Relaxed structures: Al7As2Sb5

One point defect at a time was put into Al7As2Sb5: Al vacancy (site 2 of 7); Al vacancy (site 7 of 7). The perfect cell has 42 atoms. Its lattice was held, and the atoms relaxed.

Al7As2Sb5 (Cm), relaxed in r2SCAN:
{"group": "Cm", "cell": {"a": 7.393, "b": 4.269, "c": 24.556, "beta": 95.78}, "sites": [["Al", "2a", 0.0032, 0, 0.0097], ["Al", "2a", 0.0714, 0.5, 0.7142], ["Al", "2a", 0.1396, 0, 0.4186], ["Al", "2a", 0.2134, 0.5, 0.1401], ["Al", "2a", 0.2873, 0, 0.8619], ["Al", "2a", 0.3555, 0.5, 0.5665], ["Al", "2a", 0.4294, 0, 0.2881], ["As", "2a", 0.1059, 0, 0.3175], ["As", "2a", 0.1797, 0.5, 0.0391], ["Sb", "2a", 0.035, 0.5, 0.605], ["Sb", "2a", 0.2509, 0, 0.7527], ["Sb", "2a", 0.3191, 0.5, 0.4573], ["Sb", "2a", 0.393, 0, 0.1789], ["Sb", "2a", 0.4668, 0.5, 0.9004]]}

Al7As2Sb5 (Cm), relaxed in PBEsol:
{"group": "Cm", "cell": {"a": 7.375, "b": 4.258, "c": 24.478, "beta": 95.77}, "sites": [["Al", "2a", 0.0033, 0, 0.0098], ["Al", "2a", 0.0714, 0.5, 0.7142], ["Al", "2a", 0.1395, 0, 0.4185], ["Al", "2a", 0.2134, 0.5, 0.1401], ["Al", "2a", 0.2873, 0, 0.8619], ["Al", "2a", 0.3554, 0.5, 0.5664], ["Al", "2a", 0.4293, 0, 0.2881], ["As", "2a", 0.1057, 0, 0.3173], ["As", "2a", 0.1796, 0.5, 0.0389], ["Sb", "2a", 0.0349, 0.5, 0.6051], ["Sb", "2a", 0.251, 0, 0.7528], ["Sb", "2a", 0.3191, 0.5, 0.4573], ["Sb", "2a", 0.393, 0, 0.1789], ["Sb", "2a", 0.4668, 0.5, 0.9005]]}

A neutral Al vacancy (site 2 of 7) in Al7As2Sb5 (Cm), 42-atom cell, spin-polarized, relaxed in r2SCAN:
41
Lattice="-6.4031 3.6978 -0.0006 -0.0009 7.3942 0.0006 -0.0038 2.4627 -24.4309" pbc="T T T"
Sb -0.005 2.459 -22.031
Sb -2.138 6.159 -22.028
Sb -4.27 9.853 -22.032
Al -2.137 3.689 -21.089
Al -4.271 7.392 -21.089
Al -0.005 7.391 -21.088
Sb -2.137 3.694 -18.409
Sb -4.273 7.392 -18.409
Sb -6.405 11.089 -18.409
Al -4.27 4.928 -17.46
Al -0.004 4.927 -17.459
Al -2.137 8.623 -17.461
Sb -4.269 4.931 -14.784
Sb -0.005 4.931 -14.783
Sb -2.137 8.624 -14.785
Al -0.002 2.465 -13.836
Al -2.137 6.162 -13.822
Al -4.272 9.86 -13.836
Sb -0.003 2.466 -11.167
Sb -4.271 9.861 -11.167
Sb -2.137 6.164 -11.146
Al -2.136 3.691 -10.2
Al -4.279 7.401 -10.2
Al -6.398 11.098 -10.2
As -2.137 3.692 -7.731
As -4.28 7.403 -7.73
As -6.398 11.1 -7.73
Al -4.254 4.943 -6.984
Al -0.02 4.943 -6.983
Al -2.137 8.611 -6.986
Sb -4.055 5.056 -4.301
Sb -0.216 5.055 -4.299
Sb -2.137 8.379 -4.304
Al -0.003 2.465 -3.446
Al -4.269 9.861 -3.446
As 0 2.46 -0.972
As -2.134 6.155 -0.996
As -4.268 9.855 -0.972
Al -2.134 3.721 -0.293
Al -4.243 7.375 -0.296
Al -0.025 7.374 -0.295

A neutral Al vacancy (site 2 of 7) in Al7As2Sb5 (Cm), 42-atom cell, spin-polarized, relaxed in PBEsol:
41
Lattice="-6.3875 3.6873 0.0001 0.0004 7.3753 -0.0001 0.0007 2.4588 -24.3543" pbc="T T T"
Sb -0.005 2.456 -22.001
Sb -2.128 6.153 -21.997
Sb -4.252 9.831 -22.001
Al -2.129 3.688 -21.051
Al -4.26 7.376 -21.05
Al -6.384 11.063 -21.051
Sb -2.128 3.689 -18.369
Sb -4.261 7.375 -18.369
Sb -6.383 11.063 -18.369
Al -4.256 4.918 -17.407
Al -0.001 4.919 -17.408
Al -2.128 8.603 -17.413
Sb -4.254 4.919 -14.734
Sb -0.003 4.92 -14.734
Sb -2.128 8.601 -14.738
Al 0 2.459 -13.777
Al -2.129 6.147 -13.755
Al -4.257 9.834 -13.777
Sb 0 2.458 -11.114
Sb -2.128 6.146 -11.083
Sb -4.257 9.833 -11.114
Al -2.129 3.676 -10.131
Al -4.268 7.38 -10.131
Al -6.376 11.068 -10.131
As -2.129 3.677 -7.665
As -4.27 7.384 -7.665
As -6.375 11.072 -7.665
Al -4.238 4.93 -6.913
Al -0.02 4.931 -6.913
Al -2.129 8.585 -6.915
Sb -3.975 5.083 -4.236
Sb -0.283 5.083 -4.236
Sb -2.129 8.275 -4.24
Al -0.002 2.46 -3.458
Al -4.256 9.835 -3.458
As -2.129 6.141 -1.166
As 0 2.455 -0.978
As -4.257 9.83 -0.978
Al -2.129 3.743 -0.344
Al -4.207 7.343 -0.347
Al -0.05 7.343 -0.347

A neutral Al vacancy (site 7 of 7) in Al7As2Sb5 (Cm), 42-atom cell, spin-polarized, relaxed in r2SCAN:
41
Lattice="-6.4031 3.6978 -0.0006 -0.0009 7.3942 0.0006 -0.0038 2.4627 -24.4309" pbc="T T T"
Sb -0.216 2.598 -21.932
Sb -2.139 5.905 -21.941
Sb -4.059 9.995 -21.932
Al -4.266 7.398 -21.094
Al -0.011 7.397 -21.093
Sb -2.138 3.68 -18.673
Sb -4.271 7.384 -18.4
Sb -0.006 7.383 -18.4
Al -4.19 4.87 -17.504
Al -0.086 4.869 -17.503
Al -2.139 8.709 -17.495
Sb -4.268 4.918 -14.817
Sb -0.006 4.918 -14.817
Sb -2.138 8.62 -14.81
Al -6.404 6.153 -13.854
Al -2.137 6.15 -13.853
Al -4.274 9.85 -13.853
Sb -6.402 6.157 -11.181
Sb -2.137 6.157 -11.18
Sb -4.275 9.854 -11.18
Al -2.136 3.691 -10.223
Al -4.27 7.391 -10.218
Al -0.004 7.39 -10.218
As -2.135 3.696 -7.751
As -4.269 7.396 -7.747
As -0.003 7.395 -7.747
Al -4.269 4.931 -7.022
Al -0.002 4.93 -7.021
Al -2.136 8.628 -7.011
Sb -4.268 4.937 -4.355
Sb -0.002 4.936 -4.355
Sb -2.136 8.634 -4.336
Al -6.396 6.173 -3.394
Al -2.135 6.162 -3.392
Al -4.277 9.87 -3.393
As -6.396 6.177 -0.928
As -2.135 6.167 -0.926
As -4.276 9.874 -0.928
Al -2.134 3.695 -0.185
Al -4.256 7.414 -0.181
Al -0.013 7.413 -0.18

A neutral Al vacancy (site 7 of 7) in Al7As2Sb5 (Cm), 42-atom cell, spin-polarized, relaxed in PBEsol:
41
Lattice="-6.3875 3.6873 0.0001 0.0004 7.3753 -0.0001 0.0007 2.4588 -24.3543" pbc="T T T"
Sb -0.268 2.625 -21.825
Sb -2.127 5.828 -21.831
Sb -3.988 9.998 -21.825
Al -4.252 7.379 -21.042
Al -0.003 7.38 -21.042
Sb -2.129 3.68 -18.749
Sb -4.256 7.371 -18.353
Sb -0.001 7.371 -18.353
Al -4.151 4.849 -17.481
Al -0.106 4.85 -17.482
Al -2.128 8.724 -17.475
Sb -4.25 4.909 -14.799
Sb -0.008 4.91 -14.8
Sb -2.129 8.61 -14.793
Al -6.382 6.142 -13.828
Al -2.129 6.145 -13.827
Al -4.263 9.83 -13.828
Sb -6.382 6.142 -11.157
Sb -2.129 6.146 -11.156
Sb -4.263 9.83 -11.157
Al -2.129 3.683 -10.197
Al -4.256 7.374 -10.187
Al -0.002 7.375 -10.188
As -2.129 3.686 -7.721
As -4.256 7.377 -7.715
As -0.001 7.377 -7.715
Al -4.257 4.917 -6.994
Al 0 4.917 -6.994
Al -2.129 8.606 -6.978
Sb -4.257 4.919 -4.329
Sb -0.001 4.919 -4.329
Sb -2.129 8.608 -4.303
Al -2.129 6.138 -3.358
Al -6.377 6.153 -3.36
Al -4.268 9.841 -3.36
As -2.129 6.141 -0.891
As -6.377 6.156 -0.893
As -4.267 9.843 -0.893
Al -2.129 3.674 -0.15
Al -4.243 7.389 -0.146
Al -0.015 7.389 -0.147
